Computed properties of W2AlPt (Pmmm)

W2AlPt was built from W2IrPt (Pmmm) by replacing Ir by Al.

Method
r2SCAN: meta-GGA DFT (VASP), gave the structure
PBEsol: plane-wave DFT (VASP), relaxed for itself
RPA@r2SCAN: random-phase approximation (VASP), at the r2SCAN geometry
MACE-MPA-0: machine-learned potential, relaxed for itself

Computing times, on virtual CPUs of a shared AMD EPYC server
Method | k-points | One run
r2SCAN (VASP) | 14×9×7 | 4.5 min on 1 CPU
PBEsol (VASP) | 14×9×7 | 56 s on 1 CPU
LAK (VASP) | 14×9×7 | 13 min on 1 CPU
r2SCAN-L (VASP) | 14×9×7 | 69 s on 4 CPUs
RPA@r2SCAN (VASP) | n/a | 41 min on 16 CPUs
MACE-MPA-0 | n/a | under 1 s on 1 CPU
One run is the wall time to compute the 4-atom cell from scratch, at fixed geometry with those k-points, plus any analysis of its bands, orbitals and charges, which differs between methods. The RPA's time for a cell covers about twenty starts of its program, on the primitive cell and several k-meshes, which count as one run.

A machine-learned potential finds that this structure, once disturbed, distorts and gains at least 8 meV per atom. The RPA's numerical error is about 5 meV per atom in a crystal with a clear gap and 15 in one without, or at times three times that, so it doesn't resolve smaller differences. The Fermi velocity is from interpolated bands, which at times puts it 10 to 20% too low. The density of states is a broadened average over interpolated bands, and can be 20% or more from the value at the Fermi level itself.

Properties
Property | r2SCAN | PBEsol | RPA@r2SCAN | MACE-MPA-0
Formation energy (eV/atom) | −0.152 | −0.148 | −0.135 | −0.145
Volume per atom (Å³) | 15.29 | 15.09 | n/a | 15.36
Density of states at E_F (states/eV per atom) | 0.47 | 0.51 | n/a | n/a
Highest phonon at Γ (cm⁻¹) | n/a | 349 | n/a | 255
Mean Fermi velocity (10⁵ m/s) | 3.7 | 3.6 | n/a | n/a

It has no band gap in r2SCAN, and the states at the Fermi level are mainly W d and Pt d.

Stability
At 0 K, r2SCAN finds it unstable against strain.

Structure
The crystal is orthorhombic, Pmmm (No. 47), with a = 2.735 Å, b = 4.242 Å, c = 5.270 Å. Its sites are W 2q (0, 0, 0.243); Al 1f (1/2, 1/2, 0); Pt 1h (1/2, 1/2, 1/2).